Relaxed structures from a DFT study of interstitial Si in SrTiO3 (Pm-3m)

They can include metastable forms and reference structures, such as a clean host or a free molecule. Learned potentials proposed many of the starting structures, and made any amorphous part.

A periodic cell (O36SiSr12Ti12, charge +2), relaxed in r2SCAN:
61
Lattice="3.9067 7.8133 3.9067 3.9067 3.9067 -7.8133 -3.9067 7.8133 -3.9067" pbc="T T T"
Ti 1.925 9.726 -9.689
O 1.971 7.831 -9.645
O 1.981 15.695 -9.589
Si 0.666 12.349 -9.208
O 1.641 13.322 -8.094
O 1.94 9.894 -7.812
Sr 3.864 11.721 -7.792
Sr 3.948 15.663 -7.757
Sr 0.027 7.823 -7.747
Sr -0.165 11.513 -6.997
O 4.004 5.831 -6.228
O 3.864 13.661 -6.052
O 1.923 15.56 -6.063
O 2.102 7.763 -5.958
O 3.914 9.794 -5.85
Ti 5.814 9.824 -5.868
O 3.876 17.46 -5.911
Ti 1.895 5.829 -5.824
O 0.023 5.967 -5.781
O 0.046 9.525 -5.808
Ti -2.062 9.649 -5.832
Ti 1.975 9.685 -5.771
Ti 1.945 13.695 -5.755
Ti 5.798 13.674 -5.837
O -2.027 7.804 -5.679
O 1.936 11.699 -5.694
O -0.032 13.659 -5.739
O -1.711 10.095 -3.979
Sr 0.009 3.906 -3.879
O 2.036 5.927 -3.912
Sr 0.051 7.794 -3.9
Sr 3.923 7.777 -3.887
O 1.984 9.63 -3.874
O 5.86 9.885 -3.92
Sr 3.905 11.69 -3.893
O 5.697 13.573 -3.941
O 2.047 13.825 -3.921
O 1.944 17.467 -3.859
Sr 0.167 11.855 -3.817
O -1.936 7.933 -2.348
Ti -1.668 10.048 -2.159
O 2.063 11.743 -2.086
O 1.7 3.953 -1.997
O -0.063 5.975 -1.965
Ti 5.902 9.789 -1.958
O 0.022 13.665 -2.007
Ti 1.883 5.869 -1.899
Ti 2.078 9.739 -1.894
O 3.935 9.67 -1.949
O 0.094 9.896 -1.851
O 5.739 11.692 -1.93
O -0.022 1.895 -1.825
O 1.908 7.829 -1.823
Ti 1.961 13.632 -1.848
Sr -0.011 3.916 -0.023
O 1.896 5.77 0.02
Sr 3.885 7.8 -0.013
O 2.067 9.904 0.02
O 1.922 13.52 0.001
O 1.952 7.828 1.83
Sr 3.77 7.727 3.729

A periodic cell (O36SiSr12Ti12, charge +4), relaxed in r2SCAN:
61
Lattice="3.9067 7.8133 3.9067 3.9067 3.9067 -7.8133 -3.9067 7.8133 -3.9067" pbc="T T T"
O 1.31 11.89 -9.838
Ti 1.917 9.751 -9.732
Sr 3.869 7.949 -7.825
O -1.811 9.88 -7.807
O 1.806 9.853 -7.797
O 2.219 13.679 -7.757
Sr 3.948 11.723 -7.748
O 2.62 5.731 -7.599
Sr -0.013 11.745 -7.619
Si 3.912 5.1 -6.557
O 2.631 4.045 -5.962
O 3.919 17.335 -5.957
O -1.836 7.809 -5.881
O 1.685 7.843 -5.886
O 3.883 9.658 -5.902
Ti 5.761 9.73 -5.926
Ti -2.022 9.762 -5.927
O 5.788 11.704 -5.852
Ti 1.865 9.833 -5.822
O 2.033 11.742 -5.833
Ti 2.002 13.703 -5.801
O 1.881 15.667 -5.825
Ti 1.761 6.035 -5.701
O -0.065 9.905 -5.622
O 4.003 13.761 -5.628
O 3.883 6.222 -5.408
Sr 3.933 11.675 -3.975
Sr -0.044 3.894 -3.851
O 1.696 5.825 -3.873
Sr -0.112 7.841 -3.889
O 2.069 9.773 -3.893
O 5.844 9.772 -3.925
Sr 0.014 11.797 -3.915
O 1.933 13.676 -3.931
Sr 3.85 15.684 -3.912
Sr 3.948 7.943 -3.771
O -2.613 9.629 -3.692
O -0.006 9.611 -2.108
O 3.94 13.436 -2.148
O 0.024 13.622 -2.134
O 3.896 5.823 -2.008
Ti 2.05 9.764 -1.983
Ti 5.972 9.784 -1.989
O -1.8 11.724 -1.988
O 1.861 11.688 -1.951
Ti 1.978 13.57 -2.018
O -1.798 3.923 -1.873
O 1.794 3.926 -1.857
Ti 1.926 5.887 -1.926
O -0.102 6.142 -1.869
O 2.095 7.848 -1.936
O 3.977 9.969 -1.88
Ti -1.749 9.905 -1.777
Sr 0.018 15.187 -0.549
Sr 3.923 7.787 -0.083
O 1.916 5.899 -0.015
O 1.84 9.794 0.032
Sr 0.091 11.708 0.039
O 2.004 13.659 -0.042
O 3.917 9.623 1.722
Ti 1.998 9.747 1.904

A periodic cell (O36SiSr12Ti12, charge +3, atomic moments summing to 0.7 μB), relaxed in r2SCAN:
61
Lattice="3.9067 7.8133 3.9067 3.9067 3.9067 -7.8133 -3.9067 7.8133 -3.9067" pbc="T T T"
O 0.004 9.777 -9.768
Ti 1.963 9.68 -9.699
O 1.943 7.815 -9.634
O 1.964 15.682 -9.548
Si 0.682 12.383 -9.26
O 1.56 13.258 -8.116
Sr 0.01 7.83 -7.75
O 1.945 9.925 -7.829
Sr 3.879 11.701 -7.791
Sr 3.954 15.676 -7.737
Sr -0.187 11.493 -7.08
O 3.946 5.777 -6.246
O 3.859 13.642 -6.086
O 2.074 7.774 -5.971
O 1.963 15.583 -6.049
Ti 5.81 9.823 -5.875
O 1.938 3.906 -5.771
O 0.006 5.941 -5.773
Ti 1.853 5.858 -5.839
Ti -2.066 9.648 -5.832
O 0.034 9.569 -5.803
Ti 1.968 9.712 -5.767
O 3.914 9.789 -5.842
O -0.013 13.655 -5.755
Ti 5.789 13.658 -5.837
O -2.017 7.801 -5.678
O 1.927 11.706 -5.712
Ti 1.953 13.7 -5.739
Sr 0.03 3.898 -3.874
O 2.058 5.935 -3.917
Sr 0.046 7.799 -3.9
Sr 3.915 7.803 -3.861
O 1.974 9.634 -3.876
O 5.872 9.902 -3.905
O -1.713 10.073 -3.943
Sr 3.895 11.682 -3.885
Sr 0.154 11.857 -3.852
O 5.662 13.558 -3.944
O 2.054 13.812 -3.92
O 1.939 17.467 -3.847
O -2.003 7.871 -2.352
Ti -1.643 10.071 -2.151
O 2.026 11.734 -2.092
O 1.757 3.939 -1.975
O -0.04 5.956 -1.981
O 3.95 9.731 -1.953
Ti 5.912 9.802 -1.962
O 0.013 13.655 -2.009
Ti 1.912 5.872 -1.91
Ti 2.083 9.75 -1.883
O -0.024 1.912 -1.815
O 1.95 7.829 -1.825
O 0.085 9.854 -1.808
Ti 1.94 13.623 -1.845
Sr -0.01 3.915 -0.021
O 1.9 5.762 0.024
Sr 3.897 7.807 -0.009
O 2.085 9.906 0.02
O 1.924 13.491 0.001
O 1.95 7.82 1.825
Sr 3.766 7.721 3.68

A periodic cell (O36SiSr12Ti12, charge +4), relaxed in r2SCAN:
61
Lattice="3.9067 7.8133 3.9067 3.9067 3.9067 -7.8133 -3.9067 7.8133 -3.9067" pbc="T T T"
O -0.02 9.881 -9.816
O 1.875 7.823 -9.587
Ti 2.136 13.937 -9.462
O 1.963 9.983 -7.866
Sr -0.028 11.704 -7.906
Sr 3.896 11.735 -7.816
O 1.735 13.541 -7.769
Sr 3.946 15.692 -7.653
O 4.295 5.383 -6.528
O 2.146 7.772 -5.959
O 0.002 9.53 -5.981
Ti 5.701 9.77 -5.967
Ti -1.93 9.876 -5.974
Ti 1.787 5.836 -5.93
Ti 1.904 9.783 -5.921
O 3.841 9.882 -5.919
O 3.851 13.645 -5.917
O 1.995 15.627 -5.948
O 1.857 3.904 -5.76
O -0.022 6.036 -5.775
O 5.615 7.844 -5.697
O 1.834 11.738 -5.71
Ti 1.933 13.687 -5.742
O -2.224 7.923 -4.994
Sr 0.369 7.747 -3.975
Sr 7.136 11.479 -4.036
Sr 3.921 15.608 -3.954
O 2.146 5.928 -3.948
O 1.907 9.716 -3.871
O 5.627 9.768 -3.884
O -1.531 10.032 -3.866
Sr 3.772 11.7 -3.944
Sr 0.074 11.829 -3.891
O 5.712 13.547 -3.908
O 1.901 17.354 -3.866
Sr 3.867 7.889 -3.824
O 1.955 13.91 -3.801
Si -2.285 8.659 -3.549
O -1.559 7.87 -2.33
O 2.095 3.875 -2.117
O 2.036 11.78 -2.064
O 0.046 5.711 -2.005
Ti -1.885 5.785 -1.968
Ti 1.994 5.864 -1.996
Ti 5.828 9.704 -1.959
O 1.843 7.829 -1.851
O 3.864 9.708 -1.88
Ti 1.985 9.775 -1.935
O -0.053 13.614 -1.903
O 0.017 2.026 -1.839
O 3.886 5.975 -1.817
Ti 1.845 13.599 -1.842
O 0.031 10.012 -1.655
Sr -0.015 3.881 -0.024
O 1.909 5.698 -0.005
Sr 3.834 7.819 0.013
Sr 3.913 11.701 -0.012
O 1.957 13.407 0.043
O 2.028 9.91 0.052
O 1.909 7.809 1.792
Ti 1.937 9.785 1.913

A periodic cell (O78SiSr26Ti26, charge +4), relaxed in r2SCAN:
131
Lattice="11.72 3.9067 0 0 11.72 -3.9067 3.9067 0 11.72" pbc="T T T"
O 2.339 11.792 -2.351
O 3.919 9.637 -1.954
Ti 1.971 9.672 -1.993
Ti 9.767 9.741 -1.959
O 9.882 11.7 -1.952
O 11.718 13.809 -1.995
Ti 5.879 9.756 -1.922
O 7.822 9.873 -1.913
O 5.744 11.742 -1.876
O 7.799 13.548 -1.942
Ti 9.746 13.607 -1.933
O 1.852 7.814 -1.712
Sr 7.699 3.883 -0.059
O 5.777 1.939 0.028
Sr 4.036 4.043 -0.011
O 1.935 5.65 0.014
O 9.614 5.776 -0.019
O 5.945 5.939 0.03
Sr 3.961 7.836 0.001
Sr 7.796 7.827 -0.006
Sr 11.716 7.836 -0.004
O 5.858 9.688 0.027
O 9.793 9.776 0.015
O 1.967 10.019 -0.049
Sr 3.952 11.691 0.004
Sr 7.82 11.688 0.003
Sr 11.666 11.709 0.023
O 9.714 13.627 -0.001
O 2.391 2.282 0.067
Si 1.623 0.902 0.356
O 12.092 5.43 1.261
O 2.049 7.834 1.749
O 5.962 11.718 1.831
O 6.023 3.938 1.901
O 3.918 5.765 1.936
Ti 9.631 5.85 1.934
Ti 1.922 5.967 1.948
O 10.016 7.755 1.899
Ti 9.767 9.738 1.936
Ti 1.931 9.816 1.883
O 11.719 13.591 1.887
Ti 5.93 1.976 1.96
O 9.65 3.9 1.973
Ti 5.81 5.876 1.986
O 7.829 9.629 1.974
Ti 5.847 9.776 1.993
O 3.903 9.856 1.969
O 11.727 9.914 1.978
O 9.673 11.707 1.984
Ti 9.746 13.655 1.954
O 7.845 6.029 2.076
O 5.768 7.835 2.112
O 1.757 3.964 2.222
Ti 2.16 2.239 2.279
O 3.958 2.2 2.301
Sr 7.851 11.684 3.839
O 1.705 1.754 3.941
Sr 11.643 3.833 3.892
Sr 7.828 3.904 3.917
O 5.841 5.767 3.937
O 9.996 5.868 3.852
O 2.005 6.022 3.898
Sr 3.887 7.831 3.921
Sr 7.796 7.834 3.938
O 9.752 9.712 3.908
Sr 3.815 11.677 3.886
Sr 11.663 11.712 3.885
O 13.626 13.518 3.869
O 9.825 13.718 3.895
O 5.992 2.07 3.954
Sr 4.012 4.043 4.045
Sr 11.655 7.877 4.003
O 5.847 10.029 3.984
O 3.897 1.888 5.745
O 13.752 7.812 5.73
O 5.912 7.851 5.703
Ti 5.867 1.92 5.808
O 9.833 3.91 5.809
O 7.835 5.814 5.774
Ti 9.807 5.852 5.839
O 11.728 9.689 5.831
Ti 9.761 9.754 5.835
Ti 13.663 9.757 5.836
O 9.871 11.712 5.828
Ti 13.553 13.582 5.753
Ti 9.716 13.671 5.809
O 11.674 13.715 5.848
Ti 5.886 5.834 5.899
O 3.927 5.929 5.917
Ti 13.674 5.866 5.939
O 9.679 7.817 5.867
O 3.878 9.741 5.874
Ti 5.817 9.665 5.918
O 7.782 9.916 5.893
O 13.601 11.7 5.914
O 7.811 2.033 5.97
O 13.595 3.912 6.017
O 11.722 5.963 6.011
O 5.804 3.911 6.052
O 5.597 11.869 6.734
Sr 8.165 11.622 7.742
Sr 14.961 15.361 7.675
Sr 11.684 3.907 7.806
Sr 3.875 3.951 7.809
Sr 7.877 3.953 7.758
O 9.683 5.823 7.809
O 13.791 5.981 7.82
O 5.934 6.058 7.829
Sr 3.852 7.768 7.811
Sr 7.882 7.801 7.806
Sr 11.709 7.842 7.826
O 5.857 9.457 7.848
O 13.647 9.705 7.818
O 9.825 9.779 7.82
Sr 11.745 11.69 7.8
O 13.508 13.582 7.814
O 5.739 1.677 7.851
O 5.968 3.9 9.543
O 7.789 1.762 9.62
Ti 5.872 2.08 9.613
O 13.632 3.89 9.615
O 3.926 5.757 9.739
O 11.707 5.801 9.663
Ti 9.785 5.891 9.736
O 9.866 7.816 9.726
O 9.671 3.901 9.81
Ti 5.873 5.898 9.791
Ti 13.652 5.881 9.767
O 7.814 5.958 9.843
O 13.577 7.81 9.832
O 3.924 2.052 9.895

A periodic cell (O36SiSr12Ti12, charge +4), relaxed in HSE06:
61
Lattice="3.9067 7.8133 3.9067 3.9067 3.9067 -7.8133 -3.9067 7.8133 -3.9067" pbc="T T T"
O -0.037 9.872 -9.801
O 1.873 7.822 -9.597
Ti 2.155 13.943 -9.463
O 1.968 9.974 -7.87
Sr -0.03 11.715 -7.912
Sr 3.878 7.776 -7.826
Sr 3.9 11.735 -7.811
O 1.751 13.557 -7.776
Sr 3.939 15.694 -7.638
O 4.322 5.389 -6.533
O 2.128 7.774 -5.951
O 0.015 9.559 -5.989
Ti 5.69 9.77 -5.982
Ti -1.932 9.891 -5.978
Ti 1.755 5.838 -5.938
Ti 1.895 9.793 -5.941
O 3.848 9.864 -5.914
O 3.847 13.656 -5.906
O 1.976 15.632 -5.923
O 1.851 3.914 -5.759
O -0.025 6.038 -5.782
O 5.637 7.846 -5.696
O 1.847 11.737 -5.724
Ti 1.939 13.691 -5.734
O -2.231 7.939 -5.002
Sr 0.369 7.761 -3.984
Sr 7.14 11.487 -4.02
Sr 3.922 15.617 -3.964
O 2.121 5.931 -3.938
O 1.912 9.72 -3.864
O 5.639 9.762 -3.865
O -1.51 10.03 -3.865
Sr 3.773 11.695 -3.95
Sr 0.076 11.823 -3.901
O 5.715 13.557 -3.9
O 1.898 17.369 -3.852
Sr 3.872 7.891 -3.831
O 1.949 13.886 -3.813
Si -2.272 8.657 -3.551
O -1.546 7.858 -2.338
O 2.084 3.875 -2.104
O 2.036 11.777 -2.055
O 0.042 5.703 -1.997
Ti -1.874 5.764 -1.975
Ti 1.996 5.872 -2.006
Ti 5.827 9.705 -1.967
O 0.01 2.042 -1.851
O 1.842 7.828 -1.865
O 3.852 9.712 -1.87
Ti 1.995 9.761 -1.946
O -0.041 13.62 -1.902
O 3.88 5.955 -1.83
Ti 1.828 13.565 -1.837
O 0.038 10.012 -1.651
O 1.91 5.716 0.003
Sr 3.831 7.81 0.002
Sr 3.908 11.693 -0.014
O 1.953 13.403 0.042
O 2.016 9.887 0.064
O 1.909 7.801 1.819
Ti 1.946 9.776 1.906

A periodic cell (O36SiSr12Ti12, charge +3, net moment 1 μB), relaxed in HSE06:
61
Lattice="3.9067 7.8133 3.9067 3.9067 3.9067 -7.8133 -3.9067 7.8133 -3.9067" pbc="T T T"
Ti 1.934 9.72 -9.762
O 1.32 11.89 -9.781
O 1.798 9.805 -7.781
O -1.808 9.886 -7.803
O 2.269 13.689 -7.764
Sr -0.003 11.735 -7.61
O 2.636 5.747 -7.522
Si 3.912 5.086 -6.487
Ti -2.026 9.775 -5.988
O 3.931 17.329 -5.957
O 2.645 4.041 -5.914
O -1.841 7.806 -5.885
O 1.672 7.818 -5.856
O 3.901 9.64 -5.909
Ti 5.746 9.739 -5.945
Ti 1.854 9.848 -5.856
O 5.809 11.692 -5.879
O 2.03 11.674 -5.836
Ti 2.012 13.697 -5.829
O 1.863 15.735 -5.823
Ti 1.749 6.035 -5.692
O -0.078 9.892 -5.614
O 4.082 13.754 -5.58
O 3.887 6.201 -5.326
Sr 3.935 11.684 -3.998
O 1.659 5.824 -3.858
O -1.915 5.864 -3.933
Sr -0.127 7.843 -3.891
O 2.085 9.767 -3.885
O 5.849 9.795 -3.928
Sr 0.015 11.802 -3.931
O 1.927 13.663 -3.914
Sr 3.853 15.677 -3.927
Sr 3.947 7.955 -3.776
O -2.632 9.64 -3.615
O -0.018 9.634 -2.138
O 3.938 13.428 -2.137
O 0.028 13.627 -2.112
Ti 1.958 13.575 -2.052
O 3.82 5.819 -2.02
Ti 5.993 9.741 -2.02
Ti 2.071 9.775 -2.029
O -1.791 11.733 -1.975
O -1.768 3.928 -1.902
O 1.779 3.912 -1.859
Ti 1.962 5.891 -1.94
O -0.134 6.161 -1.853
O 2.073 7.864 -1.918
O 3.956 9.98 -1.882
O 1.852 11.699 -1.942
Ti -1.736 9.923 -1.782
Sr 0.02 15.236 -0.572
Sr 3.924 7.783 -0.098
Sr -0.032 4.018 -0.035
O 1.911 5.883 -0.013
Sr 0.04 7.802 0.036
O 1.821 9.801 0.029
Sr 0.101 11.74 0.008
Sr 3.855 11.716 0.041
O 3.931 9.612 1.733
Ti 1.971 9.744 1.846

A periodic cell (O36SiSr12Ti12, charge +2), relaxed in HSE06:
61
Lattice="3.9067 7.8133 3.9067 3.9067 3.9067 -7.8133 -3.9067 7.8133 -3.9067" pbc="T T T"
O 1.977 7.83 -9.679
Ti 1.934 9.706 -9.673
O 2.002 15.7 -9.655
Si 0.662 12.379 -9.172
O 1.675 13.378 -8.127
O 1.946 9.865 -7.837
Sr 3.847 11.72 -7.788
Sr 3.934 15.661 -7.751
Sr 0.014 7.827 -7.746
Sr -0.18 11.502 -6.97
O 4.005 5.833 -6.215
O 2.105 7.761 -5.951
O 3.868 13.661 -6.049
O 1.926 15.552 -6.039
O 3.93 9.784 -5.859
Ti 5.796 9.828 -5.864
O 3.875 17.462 -5.916
Ti 1.877 5.844 -5.804
O 0.029 5.969 -5.796
O 0.079 9.518 -5.805
Ti -2.089 9.62 -5.834
Ti 5.778 13.665 -5.823
O -2.019 7.81 -5.696
Ti 1.97 9.682 -5.741
O 1.939 11.695 -5.715
O -0.03 13.655 -5.742
Ti 1.945 13.707 -5.736
O -1.715 10.064 -3.991
O 5.699 13.6 -3.959
Sr 0.013 3.889 -3.869
O 2.019 5.921 -3.927
Sr 0.043 7.797 -3.89
Sr 3.932 7.768 -3.878
O 2.013 9.645 -3.883
O 5.859 9.854 -3.921
Sr 3.903 11.69 -3.888
O 2.041 13.803 -3.932
Sr 0.164 11.853 -3.806
O 1.947 17.488 -3.845
O -1.961 7.932 -2.315
Ti -1.654 10.055 -2.18
O 2.063 11.749 -2.074
O 1.702 3.982 -1.973
O -0.066 5.978 -1.973
Ti 5.92 9.817 -1.961
O 5.728 11.69 -1.963
O 0.034 13.676 -2.008
Ti 1.877 5.86 -1.883
O 1.918 7.834 -1.853
Ti 2.087 9.721 -1.879
O 3.934 9.679 -1.937
O 0.093 9.896 -1.895
O -0.018 1.891 -1.834
Ti 1.945 13.614 -1.829
Sr -0.014 3.908 -0.018
O 1.899 5.82 0.017
Sr 3.882 7.794 -0.012
O 2.052 9.876 0.012
O 1.927 13.531 -0.015
O 1.952 7.827 1.862
Sr 3.771 7.719 3.745

A periodic cell (O36SiSr12Ti12, charge +3, net moment 1 μB), relaxed in HSE06:
61
Lattice="3.9067 7.8133 3.9067 3.9067 3.9067 -7.8133 -3.9067 7.8133 -3.9067" pbc="T T T"
O 1.954 7.819 -9.659
Ti 1.965 9.672 -9.681
O 1.983 15.683 -9.593
Si 0.68 12.398 -9.254
O 1.568 13.276 -8.145
O 1.952 9.908 -7.848
Sr 3.871 11.698 -7.783
Sr 0.004 7.842 -7.741
Sr 3.948 15.679 -7.735
Sr -0.186 11.492 -7.064
O 3.943 5.771 -6.24
O 3.859 13.649 -6.081
O 2.075 7.771 -5.963
O 1.953 15.568 -6.035
Ti 5.793 9.83 -5.883
O 3.902 17.569 -5.86
O 1.935 3.903 -5.797
O 0.014 5.938 -5.78
Ti 1.84 5.87 -5.821
Ti -2.082 9.63 -5.841
O 0.06 9.575 -5.803
O 3.926 9.778 -5.845
O -0.013 13.647 -5.753
Ti 5.77 13.655 -5.823
O -2.009 7.809 -5.687
Ti 1.963 9.712 -5.736
O 1.931 11.7 -5.724
Ti 1.952 13.708 -5.714
O -1.716 10.058 -3.952
O 5.664 13.582 -3.957
Sr 0.033 3.886 -3.864
O 2.053 5.925 -3.925
Sr 0.048 7.803 -3.898
Sr 3.914 7.798 -3.853
O 1.994 9.646 -3.882
O 5.871 9.877 -3.901
Sr 3.898 11.683 -3.879
O 2.052 13.8 -3.926
Sr 0.158 11.858 -3.847
O 1.938 17.482 -3.833
O -2.027 7.87 -2.338
Ti -1.629 10.08 -2.177
O 2.03 11.737 -2.081
O 1.765 3.965 -1.965
O -0.044 5.96 -1.987
Ti 5.928 9.823 -1.975
O 0.023 13.667 -2.012
Ti 1.909 5.864 -1.904
Ti 2.096 9.738 -1.864
O 3.948 9.734 -1.943
O -0.017 1.904 -1.819
O 1.949 7.832 -1.848
O 0.082 9.855 -1.839
Ti 1.927 13.606 -1.822
Sr -0.013 3.914 -0.022
O 1.898 5.799 0.025
Sr 3.888 7.802 -0.015
O 2.072 9.881 0.015
O 1.922 13.503 -0.01
O 1.947 7.822 1.853
Sr 3.761 7.71 3.69

A periodic cell (O36SiSr12Ti12, charge +4), relaxed in DD-RSH-CAM:
61
Lattice="3.9067 7.8133 3.9067 3.9067 3.9067 -7.8133 -3.9067 7.8133 -3.9067" pbc="T T T"
O -0.043 9.859 -9.792
O 1.874 7.824 -9.61
Ti 2.166 13.952 -9.47
O 1.976 9.96 -7.872
Sr -0.025 11.72 -7.912
Sr 3.866 7.778 -7.824
Sr 3.908 11.735 -7.808
O 1.77 13.578 -7.783
Sr 3.937 15.689 -7.628
O 4.355 5.396 -6.536
O 0.015 9.585 -5.997
Ti 1.899 9.796 -5.951
Ti 5.694 9.772 -5.98
Ti -1.933 9.899 -5.977
Ti 1.727 5.836 -5.935
O 2.105 7.767 -5.948
O 3.851 9.851 -5.913
O 3.845 13.661 -5.897
O 1.965 15.628 -5.909
O -0.045 6.029 -5.785
O 5.663 7.852 -5.704
O 1.857 11.732 -5.739
Ti 1.935 13.696 -5.735
O -2.228 7.955 -5.003
Sr 0.375 7.768 -3.984
Sr 7.145 11.49 -4.007
Sr 3.765 11.688 -3.955
Sr 3.917 15.621 -3.968
O 2.1 5.926 -3.939
O 1.917 9.724 -3.862
O 5.649 9.761 -3.858
O -1.491 10.02 -3.865
Sr 0.078 11.821 -3.913
O 5.718 13.563 -3.894
Sr 3.871 7.9 -3.834
O 1.941 13.86 -3.815
O 1.898 17.387 -3.846
Si -2.256 8.659 -3.555
O -1.546 7.849 -2.355
O 2.074 3.881 -2.091
O 0.036 5.704 -1.995
Ti -1.866 5.763 -1.98
Ti 1.994 5.869 -2.005
Ti 5.826 9.705 -1.963
O 2.026 11.767 -2.041
O 0.007 2.052 -1.853
O 1.855 7.825 -1.874
O 3.855 9.714 -1.873
Ti 1.997 9.759 -1.942
O 5.752 11.732 -1.861
O -0.04 13.624 -1.902
O 3.878 5.944 -1.842
Ti 1.823 13.55 -1.832
O 0.045 9.998 -1.654
O 1.907 5.737 0.006
Sr 3.829 7.808 -0.001
Sr 3.902 11.684 -0.008
O 1.94 13.401 0.042
O 2.015 9.869 0.067
O 1.905 7.804 1.839
Ti 1.94 9.779 1.909

A periodic cell (O36SiSr12Ti12, charge +3, net moment 1 μB), relaxed in DD-RSH-CAM:
61
Lattice="3.9067 7.8133 3.9067 3.9067 3.9067 -7.8133 -3.9067 7.8133 -3.9067" pbc="T T T"
O 1.957 7.816 -9.681
Ti 1.956 9.665 -9.692
O 1.997 15.69 -9.639
Si 0.688 12.413 -9.242
O 1.588 13.302 -8.177
O 1.954 9.882 -7.857
Sr 3.872 11.694 -7.771
Sr 0.006 7.844 -7.735
Sr 3.946 15.682 -7.726
Sr -0.182 11.498 -7.044
O 3.938 5.764 -6.224
O 3.859 13.652 -6.059
O 1.945 15.563 -6.012
O 2.07 7.767 -5.939
Ti 5.798 9.832 -5.882
O 3.895 17.55 -5.86
O 0.013 5.933 -5.784
Ti 1.836 5.863 -5.825
Ti -2.085 9.628 -5.84
O 0.071 9.583 -5.797
O 3.933 9.771 -5.849
O -0.011 13.646 -5.758
Ti 5.771 13.654 -5.824
O -2.002 7.811 -5.702
Ti 1.973 9.707 -5.741
O 1.936 11.701 -5.738
Ti 1.954 13.707 -5.701
O -1.729 10.035 -3.959
O 5.676 13.603 -3.958
Sr 0.029 3.882 -3.859
O 2.038 5.908 -3.929
Sr 0.049 7.799 -3.901
O 2.01 9.663 -3.891
O 5.87 9.852 -3.897
Sr 3.901 11.682 -3.872
O 2.045 13.783 -3.923
Sr 3.911 7.796 -3.842
Sr 0.163 11.865 -3.844
O 1.946 17.5 -3.827
O -2.038 7.867 -2.318
Ti -1.619 10.087 -2.194
O 2.026 11.74 -2.059
O -0.047 5.961 -1.981
Ti 5.92 9.821 -1.972
O 0.026 13.674 -2.002
O 1.772 3.972 -1.949
Ti 1.899 5.871 -1.904
O 1.954 7.837 -1.872
Ti 2.093 9.742 -1.872
O 3.944 9.734 -1.934
O 0.087 9.859 -1.875
O 5.827 11.708 -1.91
O -0.017 1.902 -1.831
Ti 1.93 13.61 -1.826
Sr -0.021 3.913 -0.024
O 1.9 5.834 0.022
Sr 3.882 7.805 -0.012
O 2.052 9.856 0.01
O 1.921 13.521 -0.014
O 1.941 7.821 1.882
Sr 3.765 7.713 3.701

A periodic cell (O36SiSr12Ti12, charge +2), relaxed in DD-RSH-CAM:
61
Lattice="3.9067 7.8133 3.9067 3.9067 3.9067 -7.8133 -3.9067 7.8133 -3.9067" pbc="T T T"
O 1.979 7.825 -9.704
Ti 1.929 9.692 -9.679
Si 0.678 12.404 -9.134
O 1.715 13.426 -8.157
Sr 3.886 7.811 -7.829
O 1.954 9.829 -7.844
Sr 3.846 11.715 -7.776
Sr 0.015 7.823 -7.74
Sr 3.929 15.662 -7.74
Sr -0.204 11.482 -6.951
O 4.008 5.826 -6.193
O 3.868 13.662 -6.026
O 1.922 15.552 -6.006
O 2.111 7.755 -5.921
O 3.94 9.775 -5.862
Ti 5.8 9.83 -5.867
O 3.871 17.467 -5.913
Ti 1.87 5.844 -5.804
O 0.027 5.959 -5.8
O 0.099 9.507 -5.799
Ti -2.101 9.612 -5.838
O -0.026 13.646 -5.76
Ti 5.777 13.657 -5.823
O -2.014 7.809 -5.718
Ti 1.978 9.674 -5.745
O 1.939 11.696 -5.743
Ti 1.944 13.706 -5.723
O -1.732 10.03 -4.01
O 5.716 13.622 -3.96
Sr 0.006 3.887 -3.862
O 1.995 5.908 -3.93
Sr 0.037 7.797 -3.891
Sr 3.932 7.768 -3.862
O 2.036 9.667 -3.893
O 5.861 9.823 -3.917
Sr 3.903 11.687 -3.879
O 2.031 13.775 -3.931
Sr 0.166 11.86 -3.802
O 1.953 17.507 -3.843
O -1.974 7.934 -2.282
Ti -1.646 10.058 -2.202
O 1.693 3.998 -1.953
O -0.068 5.993 -1.964
Ti 5.909 9.815 -1.961
O 5.736 11.685 -1.983
O 2.054 11.752 -2.049
O 0.037 13.681 -1.997
O -0.019 1.887 -1.85
Ti 1.862 5.867 -1.886
O 1.927 7.843 -1.886
Ti 2.086 9.725 -1.887
O 3.934 9.694 -1.924
O 0.103 9.897 -1.943
O -1.885 11.802 -1.905
Ti 1.943 13.617 -1.83
O 1.902 5.871 0.01
Sr 3.87 7.79 -0.015
O 2.027 9.847 0.003
O 1.93 13.555 -0.016
O 1.944 7.828 1.897
Sr 3.778 7.718 3.761
